Relaxed structures: Ta3Ru

In Ta3Ru, every Ru atom was replaced by Fe, Ni or Os. Each began in the structure of Ta3Ru, and the atoms and the lattice relaxed within its symmetry.

Ta3Ru (Pm-3n), relaxed in r2SCAN (VASP):
{"group": "Pm-3n", "cell": {"a": 5.14}, "sites": [["Ru", "2a", 0, 0, 0], ["Ta", "6c", 0, 0.5, 0.25]]}

Ta3Ru (Pm-3n), relaxed in PBEsol (VASP):
{"group": "Pm-3n", "cell": {"a": 5.108}, "sites": [["Ru", "2a", 0, 0, 0], ["Ta", "6c", 0, 0.5, 0.25]]}

Ta3Ru (Pm-3n), relaxed in AM05 (Quantum ESPRESSO):
{"group": "Pm-3n", "cell": {"a": 5.1}, "sites": [["Ru", "2a", 0, 0, 0], ["Ta", "6c", 0, 0.5, 0.25]]}

Ta3Ru (Pm-3n), relaxed in LAK (VASP):
{"group": "Pm-3n", "cell": {"a": 5.204}, "sites": [["Ru", "2a", 0, 0, 0], ["Ta", "6c", 0, 0.5, 0.25]]}

Ta3Ru (Pm-3n), relaxed in OFR2 (VASP):
{"group": "Pm-3n", "cell": {"a": 5.116}, "sites": [["Ru", "2a", 0, 0, 0], ["Ta", "6c", 0, 0.5, 0.25]]}

Ta3Ru (Pm-3n), relaxed in HSE06 (VASP):
{"group": "Pm-3n", "cell": {"a": 5.118}, "sites": [["Ru", "2a", 0, 0, 0], ["Ta", "6c", 0, 0.5, 0.25]]}

Ta3Ru (Pm-3n), relaxed in HSE03 (VASP):
{"group": "Pm-3n", "cell": {"a": 5.121}, "sites": [["Ru", "2a", 0, 0, 0], ["Ta", "6c", 0, 0.5, 0.25]]}

Ta3Fe (Pm-3n), relaxed in r2SCAN (VASP):
{"group": "Pm-3n", "cell": {"a": 5.053}, "sites": [["Fe", "2a", 0, 0, 0], ["Ta", "6c", 0, 0.5, 0.25]]}

Ta3Fe (Pm-3n), relaxed in PBEsol (VASP):
{"group": "Pm-3n", "cell": {"a": 5.024}, "sites": [["Fe", "2a", 0, 0, 0], ["Ta", "6c", 0, 0.5, 0.25]]}

Ta3Fe (Pm-3n), relaxed in OFR2 (VASP):
{"group": "Pm-3n", "cell": {"a": 5.03}, "sites": [["Fe", "2a", 0, 0, 0], ["Ta", "6c", 0, 0.5, 0.25]]}

Ta3Ni (Pm-3n), relaxed in AM05 (Quantum ESPRESSO):
{"group": "Pm-3n", "cell": {"a": 5.03}, "sites": [["Ni", "2a", 0, 0, 0], ["Ta", "6c", 0, 0.5, 0.25]]}

Ta3Ni (Pm-3n), relaxed in LAK (VASP):
{"group": "Pm-3n", "cell": {"a": 5.142}, "sites": [["Ni", "2a", 0, 0, 0], ["Ta", "6c", 0, 0.5, 0.25]]}

Ta3Ni (Pm-3n), relaxed in OFR2 (VASP):
{"group": "Pm-3n", "cell": {"a": 5.047}, "sites": [["Ni", "2a", 0, 0, 0], ["Ta", "6c", 0, 0.5, 0.25]]}

Ta3Ni (Pm-3n), relaxed in HSE06 (VASP):
{"group": "Pm-3n", "cell": {"a": 5.058}, "sites": [["Ni", "2a", 0, 0, 0], ["Ta", "6c", 0, 0.5, 0.25]]}

Ta3Ni (Pm-3n), relaxed in HSE03 (VASP):
{"group": "Pm-3n", "cell": {"a": 5.06}, "sites": [["Ni", "2a", 0, 0, 0], ["Ta", "6c", 0, 0.5, 0.25]]}

Ta3Ni (Pm-3n), relaxed in vdW-DF-cx (SIESTA):
{"group": "Pm-3n", "cell": {"a": 5.047}, "sites": [["Ni", "2a", 0, 0, 0], ["Ta", "6c", 0, 0.5, 0.25]]}

Ta3Os (Pm-3n), relaxed in r2SCAN (VASP):
{"group": "Pm-3n", "cell": {"a": 5.143}, "sites": [["Os", "2a", 0, 0, 0], ["Ta", "6c", 0, 0.5, 0.25]]}

Ta3Os (Pm-3n), relaxed in PBEsol (VASP):
{"group": "Pm-3n", "cell": {"a": 5.114}, "sites": [["Os", "2a", 0, 0, 0], ["Ta", "6c", 0, 0.5, 0.25]]}

Ta3Os (Pm-3n), relaxed in OFR2 (VASP):
{"group": "Pm-3n", "cell": {"a": 5.121}, "sites": [["Os", "2a", 0, 0, 0], ["Ta", "6c", 0, 0.5, 0.25]]}

Ta3Ni (Pm-3n), held on the lattice of Ta3Ru, spin-polarized, relaxed in r2SCAN (VASP):
{"group": "Pm-3n", "cell": {"a": 5.14}, "sites": [["Ni", "2a", 0, 0, 0], ["Ta", "6c", 0, 0.5, 0.25]]}

Ta3Ni (Pm-3n), held on the lattice of Ta3Ru, spin-polarized, relaxed in PBEsol (VASP):
{"group": "Pm-3n", "cell": {"a": 5.108}, "sites": [["Ni", "2a", 0, 0, 0], ["Ta", "6c", 0, 0.5, 0.25]]}

Ta3Ni (Pm-3n), held on the lattice of Ta3Ru, spin-polarized, relaxed in OFR2 (VASP):
{"group": "Pm-3n", "cell": {"a": 5.116}, "sites": [["Ni", "2a", 0, 0, 0], ["Ta", "6c", 0, 0.5, 0.25]]}
